Relaxed structures: Mn3PtNi4

In Mn3PtNi4, a fraction x of the Mn atoms was replaced by Fe. Every composition used one cell of 8 atoms with 3 of these sites, and the atoms and the lattice relaxed.

Mn3PtNi4 (Cmmm), spin-polarized, relaxed in PBEsol:
{"group": "Cmmm", "cell": {"a": 5.234, "b": 10.469, "c": 3.465}, "sites": [["Mn", "2b", 0, 0.5, 0], ["Mn", "4i", 0, 0.2453, 0], ["Ni", "8q", 0.2446, 0.3722, 0.5], ["Pt", "2a", 0, 0, 0]]}

Mn3PtNi4 (Cmmm), spin-polarized, relaxed in r2SCAN+rVV10:
{"group": "Cmmm", "cell": {"a": 5.36, "b": 10.721, "c": 3.417}, "sites": [["Mn", "2b", 0, 0.5, 0], ["Mn", "4i", 0, 0.2448, 0], ["Ni", "8q", 0.2439, 0.3728, 0.5], ["Pt", "2a", 0, 0, 0]]}

Mn2FePtNi4 (Cmmm), spin-polarized, relaxed in PBEsol (doubtful: it relaxed to a cell whose proportions differ from the given one's by over 8%):
{"group": "Cmmm", "cell": {"a": 5.109, "b": 10.119, "c": 3.569}, "sites": [["Fe", "2b", 0, 0.5, 0], ["Mn", "4i", 0, 0.2521, 0], ["Ni", "8q", 0.2456, 0.3742, 0.5], ["Pt", "2a", 0, 0, 0]]}

Mn2FePtNi4 (Cmmm), spin-polarized, relaxed in r2SCAN+rVV10:
{"group": "Cmmm", "cell": {"a": 5.317, "b": 10.584, "c": 3.436}, "sites": [["Fe", "2b", 0, 0.5, 0], ["Mn", "4i", 0, 0.2461, 0], ["Ni", "8q", 0.2405, 0.3761, 0.5], ["Pt", "2a", 0, 0, 0]]}

Mn2FePtNi4 (Cmmm), spin-polarized, relaxed in HSE06:
{"group": "Cmmm", "cell": {"a": 5.488, "b": 10.978, "c": 3.375}, "sites": [["Fe", "2b", 0, 0.5, 0], ["Mn", "4i", 0, 0.2468, 0], ["Ni", "8q", 0.2396, 0.3769, 0.5], ["Pt", "2a", 0, 0, 0]]}

MnFe2PtNi4 (Amm2), spin-polarized, relaxed in PBEsol:
{"group": "Amm2", "cell": {"a": 3.572, "b": 5.088, "c": 10.136}, "sites": [["Fe", "2a", 0, 0, 0.5029], ["Fe", "2a", 0, 0, 0.7478], ["Mn", "2a", 0, 0, 0.251], ["Ni", "4e", 0.5, 0.2438, 0.626], ["Ni", "4e", 0.5, 0.2471, 0.3736], ["Pt", "2a", 0, 0, 0.9991]]}

MnFe2PtNi4 (Amm2), spin-polarized, relaxed in r2SCAN+rVV10:
{"group": "Amm2", "cell": {"a": 3.488, "b": 5.236, "c": 10.417}, "sites": [["Fe", "2a", 0, 0, 0.5015], ["Fe", "2a", 0, 0, 0.7531], ["Mn", "2a", 0, 0, 0.2479], ["Ni", "4e", 0.5, 0.2398, 0.6254], ["Ni", "4e", 0.5, 0.247, 0.3738], ["Pt", "2a", 0, 0, 0.9992]]}

MnFe2PtNi4 (Amm2), spin-polarized, relaxed in HSE06:
{"group": "Amm2", "cell": {"a": 3.425, "b": 5.407, "c": 10.749}, "sites": [["Fe", "2a", 0, 0, 0.5019], ["Fe", "2a", 0, 0, 0.7557], ["Mn", "2a", 0, 0, 0.2478], ["Ni", "4e", 0.5, 0.2379, 0.6239], ["Ni", "4e", 0.5, 0.2497, 0.873], ["Pt", "2a", 0, 0, 0.0008]]}

Fe3PtNi4 (Cmmm), spin-polarized, relaxed in PBEsol:
{"group": "Cmmm", "cell": {"a": 5.066, "b": 10.102, "c": 3.567}, "sites": [["Fe", "2b", 0, 0.5, 0], ["Fe", "4i", 0, 0.2526, 0], ["Ni", "8q", 0.2449, 0.3727, 0.5], ["Pt", "2a", 0, 0, 0]]}

Fe3PtNi4 (Cmmm), spin-polarized, relaxed in r2SCAN+rVV10:
{"group": "Cmmm", "cell": {"a": 5.1, "b": 10.201, "c": 3.57}, "sites": [["Fe", "2b", 0, 0.5, 0], ["Fe", "4i", 0, 0.2512, 0], ["Ni", "8q", 0.2465, 0.3731, 0.5], ["Pt", "2a", 0, 0, 0]]}

Fe3PtNi4 (Cmmm), spin-polarized, relaxed in HSE06:
{"group": "Cmmm", "cell": {"a": 5.165, "b": 10.482, "c": 3.566}, "sites": [["Fe", "2b", 0, 0.5, 0], ["Fe", "4i", 0, 0.2484, 0], ["Ni", "8q", 0.2468, 0.3742, 0.5], ["Pt", "2a", 0, 0, 0]]}
